Relaxed structures: Cs2Ca2PAs

One point defect at a time was put into Cs2Ca2PAs: Cs vacancy (next to 2 As, 4 Ca, 4 Cs and 4 P); Cs vacancy (next to 4 As, 4 Ca, 4 Cs and 2 P). The perfect cell has 48 atoms. Its lattice was held, and the atoms relaxed.

Cs2Ca2PAs (P4mm), relaxed in r2SCAN+D4:
{"group": "P4mm", "cell": {"a": 5.115, "c": 8.177}, "sites": [["As", "1a", 0, 0, 0.453], ["Ca", "2c", 0, 0.5, 0.6349], ["Cs", "1a", 0, 0, 0.0038], ["Cs", "1b", 0.5, 0.5, 0.2556], ["P", "1b", 0.5, 0.5, 0.8025]]}

A neutral Cs vacancy (next to 2 As, 4 Ca, 4 Cs and 4 P) in Cs2Ca2PAs (P4mm), 48-atom cell, spin-polarized, relaxed in r2SCAN:
{"group": "I4mm", "cell": {"a": 14.512, "c": 16.41}, "sites": [["As", "2a", 0, 0, 0.2328], ["As", "2a", 0, 0, 0.7288], ["As", "4b", 0, 0.5, 0.2246], ["As", "8c", 0.2492, 0.2492, 0.7279], ["Ca", "8c", 0.1234, 0.1234, 0.8242], ["Ca", "8c", 0.1254, 0.1254, 0.3192], ["Ca", "16e", 0.1235, 0.3741, 0.3151], ["Cs", "2a", 0, 0, 0.5028], ["Cs", "4b", 0, 0.5, 0.0022], ["Cs", "8c", 0.2483, 0.2483, 0.5022], ["Cs", "8d", 0, 0.2313, 0.12], ["Cs", "8d", 0, 0.2486, 0.631], ["P", "8d", 0, 0.25, 0.4019], ["P", "8d", 0, 0.2561, 0.8983]]}

A neutral Cs vacancy (next to 2 As, 4 Ca, 4 Cs and 4 P) in Cs2Ca2PAs (P4mm), 48-atom cell, spin-polarized, relaxed in PBEsol:
{"group": "I4mm", "cell": {"a": 14.355, "c": 16.094}, "sites": [["As", "2a", 0, 0, 0.2311], ["As", "2a", 0, 0, 0.7273], ["As", "4b", 0, 0.5, 0.2228], ["As", "8c", 0.249, 0.249, 0.7263], ["Ca", "8c", 0.1234, 0.1234, 0.8248], ["Ca", "8c", 0.1253, 0.1253, 0.3192], ["Ca", "16e", 0.1233, 0.3743, 0.3152], ["Cs", "2a", 0, 0, 0.5023], ["Cs", "4b", 0, 0.5, 0.0016], ["Cs", "8c", 0.2479, 0.2479, 0.5019], ["Cs", "8d", 0, 0.232, 0.1202], ["Cs", "8d", 0, 0.2485, 0.6313], ["P", "8d", 0, 0.2498, 0.4033], ["P", "8d", 0, 0.2563, 0.8996]]}

A neutral Cs vacancy (next to 2 As, 4 Ca, 4 Cs and 4 P) in Cs2Ca2PAs (P4mm), 48-atom cell, spin-polarized, relaxed in r2SCAN+D4:
{"group": "I4mm", "cell": {"a": 14.466, "c": 16.354}, "sites": [["As", "2a", 0, 0, 0.2322], ["As", "2a", 0, 0, 0.7285], ["As", "4b", 0, 0.5, 0.2242], ["As", "8c", 0.2492, 0.2492, 0.7275], ["Ca", "8c", 0.1234, 0.1234, 0.8243], ["Ca", "8c", 0.1254, 0.1254, 0.3192], ["Ca", "16e", 0.1235, 0.3741, 0.3151], ["Cs", "2a", 0, 0, 0.5029], ["Cs", "4b", 0, 0.5, 0.0023], ["Cs", "8c", 0.2485, 0.2485, 0.5023], ["Cs", "8d", 0, 0.2314, 0.1198], ["Cs", "8d", 0, 0.2485, 0.6306], ["P", "8d", 0, 0.25, 0.4024], ["P", "8d", 0, 0.2561, 0.8988]]}

A neutral Cs vacancy (next to 4 As, 4 Ca, 4 Cs and 2 P) in Cs2Ca2PAs (P4mm), 48-atom cell, relaxed in r2SCAN:
{"group": "I4mm", "cell": {"a": 14.512, "c": 16.41}, "sites": [["As", "8d", 0, 0.2505, 0.7254], ["As", "8d", 0, 0.2555, 0.2297], ["Ca", "8c", 0.1235, 0.1235, 0.3119], ["Ca", "8c", 0.1254, 0.1254, 0.8144], ["Ca", "16e", 0.1234, 0.3741, 0.8199], ["Cs", "2a", 0, 0, 0.627], ["Cs", "4b", 0, 0.5, 0.1267], ["Cs", "8c", 0.2493, 0.2493, 0.6278], ["Cs", "8d", 0, 0.228, 0.0095], ["Cs", "8d", 0, 0.2489, 0.4995], ["P", "2a", 0, 0, 0.4002], ["P", "2a", 0, 0, 0.893], ["P", "4b", 0, 0.5, 0.4027], ["P", "8c", 0.2497, 0.2497, 0.3999]]}

A neutral Cs vacancy (next to 4 As, 4 Ca, 4 Cs and 2 P) in Cs2Ca2PAs (P4mm), 48-atom cell, relaxed in PBEsol:
{"group": "I4mm", "cell": {"a": 14.355, "c": 16.094}, "sites": [["As", "8d", 0, 0.2505, 0.7237], ["As", "8d", 0, 0.2558, 0.2281], ["Ca", "8c", 0.1235, 0.1235, 0.3117], ["Ca", "8c", 0.1255, 0.1255, 0.8146], ["Ca", "16e", 0.1233, 0.3742, 0.8203], ["Cs", "2a", 0, 0, 0.6274], ["Cs", "4b", 0, 0.5, 0.1271], ["Cs", "8c", 0.2491, 0.2491, 0.628], ["Cs", "8d", 0, 0.2284, 0.009], ["Cs", "8d", 0, 0.2486, 0.4991], ["P", "2a", 0, 0, 0.4015], ["P", "2a", 0, 0, 0.894], ["P", "4b", 0, 0.5, 0.4043], ["P", "8c", 0.2496, 0.2496, 0.4012]]}

A neutral Cs vacancy (next to 4 As, 4 Ca, 4 Cs and 2 P) in Cs2Ca2PAs (P4mm), 48-atom cell, relaxed in r2SCAN+D4:
{"group": "I4mm", "cell": {"a": 14.466, "c": 16.354}, "sites": [["As", "8d", 0, 0.2505, 0.725], ["As", "8d", 0, 0.2555, 0.2292], ["Ca", "8c", 0.1235, 0.1235, 0.3118], ["Ca", "8c", 0.1254, 0.1254, 0.8144], ["Ca", "16e", 0.1234, 0.3741, 0.82], ["Cs", "2a", 0, 0, 0.6267], ["Cs", "4b", 0, 0.5, 0.1264], ["Cs", "8c", 0.2494, 0.2494, 0.6275], ["Cs", "8d", 0, 0.2281, 0.0095], ["Cs", "8d", 0, 0.2489, 0.4997], ["P", "2a", 0, 0, 0.4006], ["P", "2a", 0, 0, 0.8936], ["P", "4b", 0, 0.5, 0.4032], ["P", "8c", 0.2497, 0.2497, 0.4003]]}
